Relaxed structures: ScNiC2

Films of ScNiC2 with (100) faces were cut to different thicknesses. Each has the bulk's composition, and bare surfaces. The in-plane lattice was held at the bulk's, and all atoms relaxed.

ScNiC2 (P4/nmm), relaxed in r2SCAN+rVV10:
{"group": "P4/nmm", "origin": 2, "cell": {"a": 3.338, "c": 7.24}, "sites": [["C", "2c", 0.25, 0.25, 0.1644], ["C", "2c", 0.25, 0.25, 0.3538], ["Ni", "2a", 0.25, 0.75, 0], ["Sc", "2c", 0.25, 0.25, 0.6577]]}

The (100) surface of ScNiC2 (P4/nmm), 5.0 Å film, relaxed in r2SCAN:
12
Lattice="3.3472 0 0 0 7.2542 0 0 0 16.3296" pbc="T T F"
Ni 1.674 0.091 6.532
C 0 2.536 6.458
C 0 1.23 6.573
Sc 0 4.769 6.639
Sc 1.674 2.436 8.165
C 1.674 4.632 8.165
C 1.674 6.058 8.165
Ni 0 7.166 8.165
Sc 0 4.769 9.691
Ni 1.674 0.091 9.797
C 0 1.23 9.757
C 0 2.536 9.872

The (100) surface of ScNiC2 (P4/nmm), 5.0 Å film, relaxed in PBEsol:
12
Lattice="3.3295 0 0 0 7.1913 0 0 0 16.3296" pbc="T T F"
Ni 1.665 0.107 6.529
C 0 2.519 6.474
C 0 1.203 6.575
Sc 0 4.729 6.654
Sc 1.665 2.407 8.165
C 1.665 4.587 8.165
C 1.665 6.014 8.165
Ni 0 7.098 8.165
Sc 0 4.729 9.676
Ni 1.665 0.107 9.8
C 0 1.203 9.755
C 0 2.519 9.855

The (100) surface of ScNiC2 (P4/nmm), 5.0 Å film, relaxed in r2SCAN+rVV10:
12
Lattice="3.3384 0 0 0 7.2401 0 0 0 16.3296" pbc="T T F"
Ni 1.669 0.084 6.53
C 0 2.533 6.455
C 0 1.228 6.577
Sc 0 4.765 6.636
Sc 1.669 2.427 8.165
C 1.669 4.62 8.165
C 1.669 6.046 8.165
Ni 0 7.159 8.165
Sc 0 4.765 9.694
Ni 1.669 0.084 9.799
C 0 1.228 9.753
C 0 2.533 9.875

The (100) surface of ScNiC2 (P4/nmm), 6.7 Å film, relaxed in r2SCAN:
16
Lattice="3.3472 0 0 0 7.2542 0 0 0 17.9944" pbc="T T F"
Ni 1.674 0.195 6.537
C 0 1.307 6.489
C 0 2.623 6.496
Sc 0 4.824 6.677
Sc 1.674 2.509 8.131
C 1.674 4.705 8.135
C 1.674 6.112 8.111
Ni 0 7.203 8.16
Ni 1.674 0.051 9.834
C 0 1.143 9.883
C 0 2.549 9.859
Sc 0 4.746 9.863
Sc 1.674 2.431 11.318
C 1.674 4.632 11.499
C 1.674 5.947 11.506
Ni 0 7.059 11.458

The (100) surface of ScNiC2 (P4/nmm), 6.7 Å film, relaxed in PBEsol:
16
Lattice="3.3295 0 0 0 7.1913 0 0 0 17.9944" pbc="T T F"
Ni 1.665 0.177 6.525
C 0 1.239 6.51
C 0 2.566 6.521
Sc 0 4.754 6.681
C 1.665 4.648 8.134
C 1.665 6.054 8.12
Sc 1.665 2.463 8.151
Ni 0 7.14 8.164
Ni 1.665 0.051 9.83
Sc 0 4.729 9.844
C 0 1.137 9.874
C 0 2.543 9.86
Sc 1.665 2.438 11.313
C 1.665 4.625 11.473
C 1.665 5.952 11.484
Ni 0 7.014 11.469

The (100) surface of ScNiC2 (P4/nmm), 6.7 Å film, relaxed in r2SCAN+rVV10:
16
Lattice="3.3384 0 0 0 7.2401 0 0 0 17.9944" pbc="T T F"
Ni 1.669 0.186 6.535
C 0 1.298 6.498
C 0 2.614 6.494
Sc 0 4.815 6.671
Sc 1.669 2.497 8.137
C 1.669 4.691 8.135
C 1.669 6.097 8.116
Ni 0 7.193 8.162
Ni 1.669 0.047 9.833
C 0 1.143 9.878
C 0 2.549 9.859
Sc 0 4.743 9.858
Sc 1.669 2.426 11.324
C 1.669 4.626 11.501
C 1.669 5.942 11.497
Ni 0 7.054 11.459

The (100) surface of ScNiC2 (P4/nmm), 8.3 Å film, relaxed in r2SCAN:
20
Lattice="3.3472 0 0 0 7.2542 0 0 0 19.6593" pbc="T T F"
Ni 1.674 0.119 6.534
C 0 2.588 6.453
C 0 1.283 6.552
Sc 0 4.799 6.655
Sc 1.674 2.461 8.144
C 1.674 4.65 8.137
C 1.674 6.055 8.101
Ni 0 7.185 8.148
C 0 1.124 9.83
C 0 2.496 9.83
Sc 0 4.711 9.83
Ni 1.674 7.205 9.83
Sc 1.674 2.461 11.515
C 1.674 4.65 11.523
Ni 0 7.185 11.511
C 1.674 6.055 11.558
Sc 0 4.799 13.005
Ni 1.674 0.119 13.126
C 0 1.283 13.107
C 0 2.588 13.206

The (100) surface of ScNiC2 (P4/nmm), 8.3 Å film, relaxed in PBEsol:
20
Lattice="3.3295 0 0 0 7.1913 0 0 0 19.6593" pbc="T T F"
Ni 1.665 0.133 6.534
C 0 2.563 6.482
C 0 1.248 6.568
Sc 0 4.752 6.677
C 1.665 4.606 8.147
C 1.665 6.012 8.109
Sc 1.665 2.433 8.158
Ni 0 7.122 8.154
C 0 1.115 9.83
C 0 2.489 9.83
Sc 0 4.686 9.83
Ni 1.665 7.148 9.83
Sc 1.665 2.433 11.501
C 1.665 4.606 11.512
Ni 0 7.122 11.505
C 1.665 6.012 11.55
Sc 0 4.752 12.982
Ni 1.665 0.133 13.125
C 0 1.248 13.091
C 0 2.563 13.178

The (100) surface of ScNiC2 (P4/nmm), 8.3 Å film, relaxed in r2SCAN+rVV10:
20
Lattice="3.3384 0 0 0 7.2401 0 0 0 19.6593" pbc="T T F"
Ni 1.669 0.113 6.535
C 0 2.583 6.453
C 0 1.279 6.56
Sc 0 4.794 6.653
Sc 1.669 2.452 8.148
C 1.669 4.638 8.14
C 1.669 6.043 8.107
Ni 0 7.176 8.151
C 0 1.124 9.83
C 0 2.496 9.83
Sc 0 4.709 9.83
Ni 1.669 7.188 9.83
Sc 1.669 2.452 11.511
C 1.669 4.638 11.519
Ni 0 7.176 11.508
C 1.669 6.043 11.552
Sc 0 4.794 13.006
Ni 1.669 0.113 13.124
C 0 1.279 13.1
C 0 2.583 13.206

The (100) surface of ScNiC2 (P4/nmm), 10.0 Å film, relaxed in r2SCAN:
24
Lattice="3.3472 0 0 0 7.2542 0 0 0 21.3241" pbc="T T F"
Ni 1.674 0.168 6.517
C 0 1.293 6.541
C 0 2.6 6.46
Sc 0 4.812 6.663
C 1.674 4.676 8.122
C 1.674 6.081 8.094
Ni 0 7.202 8.138
Sc 1.674 2.482 8.156
Ni 1.674 0.012 9.814
C 0 1.17 9.822
C 0 2.545 9.842
Sc 0 4.753 9.833
Sc 1.674 2.501 11.491
C 1.674 4.71 11.482
C 1.674 6.084 11.502
Ni 0 7.242 11.51
Ni 1.674 0.052 13.186
C 0 1.173 13.231
C 0 2.578 13.202
Sc 0 4.772 13.168
Sc 1.674 2.443 14.661
C 1.674 5.961 14.783
Ni 0 7.086 14.807
C 1.674 4.654 14.864

The (100) surface of ScNiC2 (P4/nmm), 10.0 Å film, relaxed in PBEsol:
24
Lattice="3.3295 0 0 0 7.1913 0 0 0 21.3241" pbc="T T F"
Ni 1.665 0.167 6.522
C 0 2.568 6.493
C 0 1.25 6.561
Sc 0 4.758 6.685
C 1.665 4.626 8.138
C 1.665 6.032 8.108
Sc 1.665 2.447 8.174
Ni 0 7.136 8.151
Ni 1.665 0.009 9.818
C 0 1.153 9.824
C 0 2.53 9.846
Sc 0 4.721 9.836
Sc 1.665 2.47 11.488
C 1.665 4.662 11.478
C 1.665 6.039 11.5
Ni 0 7.182 11.506
Ni 1.665 0.055 13.173
C 0 1.16 13.216
C 0 2.566 13.187
Sc 0 4.744 13.15
Sc 1.665 2.433 14.639
C 1.665 4.623 14.831
C 1.665 5.942 14.763
Ni 0 7.024 14.802

The (100) surface of ScNiC2 (P4/nmm), 10.0 Å film, relaxed in r2SCAN+rVV10:
24
Lattice="3.3384 0 0 0 7.2401 0 0 0 21.3241" pbc="T T F"
Ni 1.669 0.162 6.523
C 0 1.288 6.54
C 0 2.597 6.464
Sc 0 4.806 6.663
C 1.669 4.663 8.128
C 1.669 6.069 8.104
Ni 0 7.191 8.146
Sc 1.669 2.473 8.16
Ni 1.669 0.011 9.817
C 0 1.168 9.823
C 0 2.543 9.844
Sc 0 4.749 9.834
Sc 1.669 2.491 11.49
C 1.669 4.697 11.48
C 1.669 6.072 11.501
Ni 0 7.229 11.507
Ni 1.669 0.049 13.178
C 0 1.171 13.22
C 0 2.577 13.197
Sc 0 4.767 13.164
Sc 1.669 2.434 14.662
C 1.669 5.952 14.784
Ni 0 7.078 14.801
C 1.669 4.644 14.86
